Relaxed structures: Ti2PtPdIn2

In Ti2PtPdIn2, one In atom in 12 (next to 3 Pd, 2 Pt and 6 Ti) was replaced by Zn, Ga or Pb. All runs used one cell of 36 atoms, in which the atoms and the lattice relaxed.

Ti2PtPdIn2 (P-6m2), relaxed in r2SCAN:
{"group": "P-6m2", "cell": {"a": 4.638, "c": 5.561}, "sites": [["In", "1c", "1/3", "2/3", 0], ["In", "1f", "2/3", "1/3", 0.5], ["Pd", "1e", "2/3", "1/3", 0], ["Pt", "1d", "1/3", "2/3", 0.5], ["Ti", "2g", 0, 0, 0.2521]]}

Ti2PtPdIn2 (P-6m2), relaxed in PBEsol:
{"group": "P-6m2", "cell": {"a": 4.608, "c": 5.516}, "sites": [["In", "1c", "1/3", "2/3", 0], ["In", "1f", "2/3", "1/3", 0.5], ["Pd", "1e", "2/3", "1/3", 0], ["Pt", "1d", "1/3", "2/3", 0.5], ["Ti", "2g", 0, 0, 0.2521]]}

Ti2PtPdIn2 (P-6m2), relaxed in HSE06:
{"group": "P-6m2", "cell": {"a": 4.645, "c": 5.517}, "sites": [["In", "1c", "1/3", "2/3", 0], ["In", "1f", "2/3", "1/3", 0.5], ["Pd", "1e", "2/3", "1/3", 0], ["Pt", "1d", "1/3", "2/3", 0.5], ["Ti", "2g", 0, 0, 0.2522]]}

Zn substituting for In (next to 3 Pd, 2 Pt and 6 Ti) in Ti2PtPdIn2 (P-6m2), 1 in 12, relaxed in r2SCAN:
{"group": "P-62m", "cell": {"a": 8.006, "c": 11.076}, "sites": [["In", "1b", 0, 0, 0.5], ["In", "2c", "1/3", "2/3", 0], ["In", "2d", "1/3", "2/3", 0.5], ["In", "6i", 0, 0.3351, 0.2496], ["Pd", "3f", 0, 0.3241, 0], ["Pd", "3g", 0, 0.3328, 0.5], ["Pt", "2e", 0, 0, 0.242], ["Pt", "4h", "1/3", "2/3", 0.2498], ["Ti", "6i", 0, 0.6685, 0.3705], ["Ti", "6i", 0, 0.6746, 0.1208], ["Zn", "1a", 0, 0, 0]]}

Zn substituting for In (next to 3 Pd, 2 Pt and 6 Ti) in Ti2PtPdIn2 (P-6m2), 1 in 12, relaxed in PBEsol:
{"group": "P-62m", "cell": {"a": 7.955, "c": 10.982}, "sites": [["In", "1b", 0, 0, 0.5], ["In", "2c", "1/3", "2/3", 0], ["In", "2d", "1/3", "2/3", 0.5], ["In", "6i", 0, 0.3349, 0.2497], ["Pd", "3f", 0, 0.3241, 0], ["Pd", "3g", 0, 0.3328, 0.5], ["Pt", "2e", 0, 0, 0.2414], ["Pt", "4h", "1/3", "2/3", 0.2496], ["Ti", "6i", 0, 0.6685, 0.3705], ["Ti", "6i", 0, 0.6741, 0.121], ["Zn", "1a", 0, 0, 0]]}

Zn substituting for In (next to 3 Pd, 2 Pt and 6 Ti) in Ti2PtPdIn2 (P-6m2), 1 in 12, relaxed in HSE06:
{"group": "P-62m", "cell": {"a": 8.018, "c": 10.998}, "sites": [["In", "1b", 0, 0, 0.5], ["In", "2c", "1/3", "2/3", 0], ["In", "2d", "1/3", "2/3", 0.5], ["In", "6i", 0, 0.3351, 0.2495], ["Pd", "3f", 0, 0.3249, 0], ["Pd", "3g", 0, 0.3328, 0.5], ["Pt", "2e", 0, 0, 0.2432], ["Pt", "4h", "1/3", "2/3", 0.2502], ["Ti", "6i", 0, 0.6684, 0.3704], ["Ti", "6i", 0, 0.6739, 0.1209], ["Zn", "1a", 0, 0, 0]]}

Ga substituting for In (next to 3 Pd, 2 Pt and 6 Ti) in Ti2PtPdIn2 (P-6m2), 1 in 12, relaxed in r2SCAN:
{"group": "P-62m", "cell": {"a": 8.005, "c": 11.092}, "sites": [["Ga", "1a", 0, 0, 0], ["In", "1b", 0, 0, 0.5], ["In", "2c", "1/3", "2/3", 0], ["In", "2d", "1/3", "2/3", 0.5], ["In", "6i", 0, 0.3349, 0.2504], ["Pd", "3f", 0, 0.3226, 0], ["Pd", "3g", 0, 0.3328, 0.5], ["Pt", "2e", 0, 0, 0.2412], ["Pt", "4h", "1/3", "2/3", 0.2494], ["Ti", "6i", 0, 0.6683, 0.3717], ["Ti", "6i", 0, 0.6727, 0.1226]]}

Ga substituting for In (next to 3 Pd, 2 Pt and 6 Ti) in Ti2PtPdIn2 (P-6m2), 1 in 12, relaxed in PBEsol:
{"group": "P-62m", "cell": {"a": 7.955, "c": 10.998}, "sites": [["Ga", "1a", 0, 0, 0], ["In", "1b", 0, 0, 0.5], ["In", "2c", "1/3", "2/3", 0], ["In", "2d", "1/3", "2/3", 0.5], ["In", "6i", 0, 0.3347, 0.2504], ["Pd", "3f", 0, 0.3225, 0], ["Pd", "3g", 0, 0.3328, 0.5], ["Pt", "2e", 0, 0, 0.2409], ["Pt", "4h", "1/3", "2/3", 0.2493], ["Ti", "6i", 0, 0.6681, 0.3719], ["Ti", "6i", 0, 0.6719, 0.123]]}

Ga substituting for In (next to 3 Pd, 2 Pt and 6 Ti) in Ti2PtPdIn2 (P-6m2), 1 in 12, relaxed in HSE06:
{"group": "P-62m", "cell": {"a": 8.019, "c": 11.001}, "sites": [["Ga", "1a", 0, 0, 0], ["In", "1b", 0, 0, 0.5], ["In", "2c", "1/3", "2/3", 0], ["In", "2d", "1/3", "2/3", 0.5], ["In", "6i", 0, 0.3348, 0.2502], ["Pd", "3f", 0, 0.3222, 0], ["Pd", "3g", 0, 0.3328, 0.5], ["Pt", "2e", 0, 0, 0.2421], ["Pt", "4h", "1/3", "2/3", 0.2496], ["Ti", "6i", 0, 0.6679, 0.3722], ["Ti", "6i", 0, 0.6719, 0.1232]]}

Pb substituting for In (next to 3 Pd, 2 Pt and 6 Ti) in Ti2PtPdIn2 (P-6m2), 1 in 12, relaxed in r2SCAN:
{"group": "P-62m", "cell": {"a": 8.028, "c": 11.211}, "sites": [["In", "1b", 0, 0, 0.5], ["In", "2c", "1/3", "2/3", 0], ["In", "2d", "1/3", "2/3", 0.5], ["In", "6i", 0, 0.3332, 0.2508], ["Pb", "1a", 0, 0, 0], ["Pd", "3f", 0, 0.3375, 0], ["Pd", "3g", 0, 0.3341, 0.5], ["Pt", "2e", 0, 0, 0.2545], ["Pt", "4h", "1/3", "2/3", 0.2498], ["Ti", "6i", 0, 0.6651, 0.1291], ["Ti", "6i", 0, 0.6668, 0.3757]]}

Pb substituting for In (next to 3 Pd, 2 Pt and 6 Ti) in Ti2PtPdIn2 (P-6m2), 1 in 12, relaxed in PBEsol:
{"group": "P-62m", "cell": {"a": 7.982, "c": 11.095}, "sites": [["In", "1b", 0, 0, 0.5], ["In", "2c", "1/3", "2/3", 0], ["In", "2d", "1/3", "2/3", 0.5], ["In", "6i", 0, 0.3332, 0.2506], ["Pb", "1a", 0, 0, 0], ["Pd", "3f", 0, 0.3373, 0], ["Pd", "3g", 0, 0.3338, 0.5], ["Pt", "2e", 0, 0, 0.2543], ["Pt", "4h", "1/3", "2/3", 0.2499], ["Ti", "6i", 0, 0.665, 0.1294], ["Ti", "6i", 0, 0.6665, 0.376]]}

Pb substituting for In (next to 3 Pd, 2 Pt and 6 Ti) in Ti2PtPdIn2 (P-6m2), 1 in 12, relaxed in HSE06:
{"group": "P-62m", "cell": {"a": 8.035, "c": 11.132}, "sites": [["In", "1b", 0, 0, 0.5], ["In", "2c", "1/3", "2/3", 0], ["In", "2d", "1/3", "2/3", 0.5], ["In", "6i", 0, 0.3332, 0.2509], ["Pb", "1a", 0, 0, 0], ["Pd", "3f", 0, 0.337, 0], ["Pd", "3g", 0, 0.3342, 0.5], ["Pt", "2e", 0, 0, 0.2538], ["Pt", "4h", "1/3", "2/3", 0.2497], ["Ti", "6i", 0, 0.6655, 0.1292], ["Ti", "6i", 0, 0.6672, 0.3755]]}
